Crystal record: Na5Pb2O6 (P-31m)

Na5Pb2O6 was modelled from Ag5Pb2O6 (P31m) by replacing Ag by Na.

Method
We optimised the atoms and lattice with plane-wave PBE in VASP, keeping the symmetry. For comparison we relaxed it with the machine-learned potential SevenNet-0.

Computing times, on virtual CPUs of a shared server
Method | k-points | One run
PBE (VASP) | 6×6×5 | 2.9 min on 2 CPUs
SevenNet-0 | n/a | under 1 s on 1 CPU
One run is the wall time to compute the 13-atom cell from scratch, at fixed geometry with those k-points, plus any analysis of its bands, orbitals and charges, which differs between methods.

A machine-learned potential finds that this structure, once disturbed, distorts and gains at least 137 meV per atom. The density of states is a broadened average over interpolated bands, and can be 20% or more from the value at the Fermi level itself.

Structure
The crystal is trigonal (P-31m). Its primitive cell in extended XYZ format, in Å:
13
Lattice="0 -5.3277 3.076 0 5.3277 3.076 -6.502 0 0" pbc="T T T"
O -1.363 3.365 1.943
O -5.382 -1.963 1.133
O -1.363 -3.365 1.943
O -1.363 0 2.266
O -5.382 1.963 1.133
O -5.382 0 3.885
Na -3.372 -2.664 1.538
Na -1.436 0 0
Na -3.372 0 3.076
Na -3.372 2.664 1.538
Na -5.308 0 0
Pb -0.121 1.776 3.076
Pb -0.121 -1.776 3.076

Properties
Method | Formation energy (eV/atom) | Volume per atom (Å³) | Density of states within 0.4 eV of E_F (states/eV per atom)
PBE | −1.113 | 16.39 | 0.12
SevenNet-0 | −1.178 | 15.97 | n/a

It has no band gap in PBE, and the states at the Fermi level are mainly O p and Pb s.

Stability
At 0 K, SevenNet-0 finds it unstable, with imaginary vibration at the zone centre (down to 130i cm⁻¹).